Crystal record: Ba2TiSnS6 (R-3)

Ba2TiSnS6 was modelled from BaHfS3 (R-3c) by replacing Hf by Sn, then replacing 50% of the Sn by Ti in an ordered pattern.

HSE06: hybrid DFT (our DFT code), gave the structure
r2SCAN: meta-GGA DFT (our DFT code), relaxed for itself
PET-OMat-S: machine-learned potential, relaxed for itself

Computing times, on virtual CPUs of a shared AMD EPYC server
Method | k-points | One run
HSE06 (our DFT code) | 5×5×5 | 56 s on 4 CPUs
r2SCAN (our DFT code) | 5×5×5 | 59 s on 1 CPU
MS2 (GPAW) | 5×5×5 | not given
TASK (VASP) | 5×5×5 | not given
PBE0 (VASP) | 3×3×3 | not given
PET-OMat-S | n/a | under 1 s on 1 CPU
PBEsol+DMFT (w2dynamics) | 6×6×6 | not given
One run is the wall time to compute the 10-atom cell from scratch, at fixed geometry with those k-points, plus any analysis of its bands, orbitals and charges, which differs between methods. DMFT's k-points and times are for primitive cells, which can have fewer atoms, and one run covers its bands and all the iterations of its loop.

A machine-learned potential finds that this structure, once disturbed, distorts and gains at least 28 meV per atom. The formation energy's elemental references include the S8 molecule.

data_Ba2TiSnS6
_symmetry_space_group_name_H-M 'R-3'
_symmetry_Int_Tables_number 148
_cell_length_a 7.03
_cell_length_b 7.03
_cell_length_c 16.519
_cell_angle_alpha 90
_cell_angle_beta 90
_cell_angle_gamma 120
loop_
_atom_site_label
_atom_site_fract_x
_atom_site_fract_y
_atom_site_fract_z
S1 0.2227 0.3239 0.0821
Ba1 0 0 0.2493
Ti1 0 0 0
Sn1 0 0 0.5

Ti has 6 S at 2.43 Å; Sn has 6 S at 2.55 Å.

At 0 K, HSE06 finds it unstable, with imaginary vibration at the zone centre (down to 62i cm⁻¹).

Property | HSE06 | r2SCAN | PET-OMat-S
Band gap (eV) | 0.94 | 0.62 | n/a
Formation energy (eV/atom) | −1.434 | −1.560 | −1.286
Volume per atom (Å³) | 23.57 | 23.87 | 24.41
Harmonic-mean electron mass (m_e) | n/a | 1.413 | n/a

In HSE06 the gap is indirect. PBE0 typically makes a semiconductor's gap 0.5 eV too wide. The hybrid PBE0 in the program VASP disagrees on the band gap, giving 1.67 eV. PBEsol in our DFT code disagrees on the harmonic-mean electron mass, giving 1.890 m_e. Dynamical mean-field theory (PBEsol+DMFT in w2dynamics; U = 3.7 eV and J = 0.57 eV on Ti d; a static U of 3 eV on S p) describes the paramagnet at 600 K. Such results depend on U and J, and a gap is typically 0.6 eV off. The paramagnet is an insulator, whose states are 2% Ti d just below the gap and 53% just above. It has a gap of about 0.6 eV and no large unscreened d moment.